Relaxed structures: Ga3AlN2As2

Biaxial strain was applied to Ga3AlN2As2 in the (001) plane. Positive strain is tensile. Indices refer to the conventional cell of the ordered crystal (Cmm2). On the tetragonal axes of the simpler crystal in which Al and Ga aren't told apart, (001) is of the type {001}. The atoms and the rest of the lattice relaxed, so that the only stress is the imposed one.

Ga3AlN2As2 (Cmm2), relaxed in PBE+D3 (CP2K):
{"group": "Cmm2", "cell": {"a": 7.145, "b": 7.256, "c": 5.134}, "sites": [["Al", "2b", 0, 0.5, 0.5672], ["As", "4e", 0, 0.2559, 0.254], ["Ga", "2a", 0, 0, 0.5471], ["Ga", "4c", 0.25, 0.25, 0.9452], ["N", "4d", 0.2433, 0.5, 0.7437]]}

Ga3AlN2As2 (Cmm2), -2% biaxial strain in the (001) plane, relaxed in PBEsol (VASP):
{"group": "Cmm2", "cell": {"a": 6.971, "b": 7.045, "c": 5.191}, "sites": [["Al", "2b", 0, 0.5, 0.5694], ["As", "4e", 0, 0.2568, 0.2519], ["Ga", "2a", 0, 0, 0.5466], ["Ga", "4c", 0.25, 0.25, 0.9448], ["N", "4d", 0.246, 0.5, 0.7453]]}

Ga3AlN2As2 (Cmm2), -2% biaxial strain in the (001) plane, relaxed in PBE+D3 (CP2K):
{"group": "Cmm2", "cell": {"a": 6.999, "b": 7.109, "c": 5.244}, "sites": [["Al", "2b", 0, 0.5, 0.4325], ["As", "4e", 0, 0.2574, 0.7462], ["Ga", "2a", 0, 0, 0.4555], ["Ga", "4c", 0.25, 0.25, 0.0543], ["N", "4d", 0.244, 0.5, 0.2555]]}

Ga3AlN2As2 (Cmm2), -1% biaxial strain in the (001) plane, relaxed in PBE+D3 (CP2K):
{"group": "Cmm2", "cell": {"a": 7.071, "b": 7.181, "c": 5.191}, "sites": [["Al", "2b", 0, 0.5, 0.432], ["As", "4e", 0, 0.2571, 0.7461], ["Ga", "2a", 0, 0, 0.4555], ["Ga", "4c", 0.25, 0.25, 0.0544], ["N", "4d", 0.2438, 0.5, 0.2558]]}

Ga3AlN2As2 (Cmm2), +1% biaxial strain in the (001) plane, relaxed in PBE+D3 (CP2K):
{"group": "Cmm2", "cell": {"a": 7.214, "b": 7.326, "c": 5.081}, "sites": [["Al", "2b", 0, 0.5, 0.5682], ["As", "4e", 0, 0.256, 0.2541], ["Ga", "2a", 0, 0, 0.5467], ["Ga", "4c", 0.25, 0.25, 0.9453], ["N", "4d", 0.2431, 0.5, 0.7432]]}

Ga3AlN2As2 (Cmm2), +2% biaxial strain in the (001) plane, relaxed in PBEsol (VASP):
{"group": "Cmm2", "cell": {"a": 7.256, "b": 7.332, "c": 4.955}, "sites": [["Al", "2b", 0, 0.5, 0.4273], ["As", "4e", 0, 0.2557, 0.7474], ["Ga", "2a", 0, 0, 0.4532], ["Ga", "4c", 0.25, 0.25, 0.0556], ["N", "4d", 0.2454, 0.5, 0.2567]]}

Ga3AlN2As2 (Cmm2), +2% biaxial strain in the (001) plane, relaxed in PBE+D3 (CP2K):
{"group": "Cmm2", "cell": {"a": 7.285, "b": 7.399, "c": 5.028}, "sites": [["Al", "2b", 0, 0.5, 0.5718], ["As", "4e", 0, 0.257, 0.2544], ["Ga", "2a", 0, 0, 0.5421], ["Ga", "4c", 0.25, 0.25, 0.9454], ["N", "4d", 0.2434, 0.5, 0.7432]]}

Ga3AlN2As2 (Cmm2), +2% biaxial strain in the (001) plane, other dimensions held, relaxed in PBEsol (VASP):
{"group": "Cmm2", "cell": {"a": 7.256, "b": 7.332, "c": 5.074}, "sites": [["Al", "2b", 0, 0.5, 0.4295], ["As", "4e", 0, 0.2557, 0.7476], ["Ga", "2a", 0, 0, 0.4545], ["Ga", "4c", 0.25, 0.25, 0.0541], ["N", "4d", 0.2449, 0.5, 0.2563]]}

Ga3AlN2As2 (Cmm2), +2% biaxial strain in the (001) plane, other dimensions held, relaxed in PBE+D3 (CP2K):
{"group": "Cmm2", "cell": {"a": 7.285, "b": 7.399, "c": 5.137}, "sites": [["Al", "2b", 0, 0.5, 0.5672], ["As", "4e", 0, 0.2555, 0.2541], ["Ga", "2a", 0, 0, 0.5465], ["Ga", "4c", 0.25, 0.25, 0.9459], ["N", "4d", 0.2425, 0.5, 0.7432]]}
